Relaxed structures: Cu2Sc2S3Se

Hydrostatic pressure was applied to Cu2Sc2S3Se. The atoms and the lattice relaxed at each pressure.

Cu2Sc2S3Se (C2), relaxed in PBEsol (VASP):
{"group": "C2", "cell": {"a": 12.494, "b": 5.515, "c": 5.357, "beta": 114.25}, "sites": [["Cu", "4c", 0.1312, 0.1131, 0.39], ["S", "2b", 0, 0.9017, 0.5], ["S", "4c", 0.249, 0.3692, 0.7254], ["Sc", "4c", 0.1292, 0.64, 0.8662], ["Se", "2a", 0, 0.3537, 0]]}

Cu2Sc2S3Se (C2), at 0.5 GPa, relaxed in PBEsol (VASP):
{"group": "C2", "cell": {"a": 12.473, "b": 5.502, "c": 5.336, "beta": 114.1}, "sites": [["Cu", "4c", 0.1311, 0.1132, 0.389], ["S", "2b", 0, 0.9024, 0.5], ["S", "4c", 0.249, 0.3684, 0.725], ["Sc", "4c", 0.1293, 0.6403, 0.8657], ["Se", "2a", 0, 0.3538, 0]]}

Cu2Sc2S3Se (C2), at 1 GPa, relaxed in PBEsol (VASP):
{"group": "C2", "cell": {"a": 12.449, "b": 5.49, "c": 5.313, "beta": 113.9}, "sites": [["Cu", "4c", 0.1311, 0.1134, 0.3875], ["S", "2b", 0, 0.9032, 0.5], ["S", "4c", 0.2489, 0.367, 0.7246], ["Sc", "4c", 0.1294, 0.6408, 0.8647], ["Se", "2a", 0, 0.3542, 0]]}

Cu2Sc2S3Se (C2), at 1.5 GPa, relaxed in PBEsol (VASP):
{"group": "C2", "cell": {"a": 12.422, "b": 5.479, "c": 5.287, "beta": 113.59}, "sites": [["Cu", "4c", 0.131, 0.1138, 0.3852], ["S", "2b", 0, 0.9044, 0.5], ["S", "4c", 0.2489, 0.3648, 0.7243], ["Sc", "4c", 0.1296, 0.6416, 0.8631], ["Se", "2a", 0, 0.3552, 0]]}
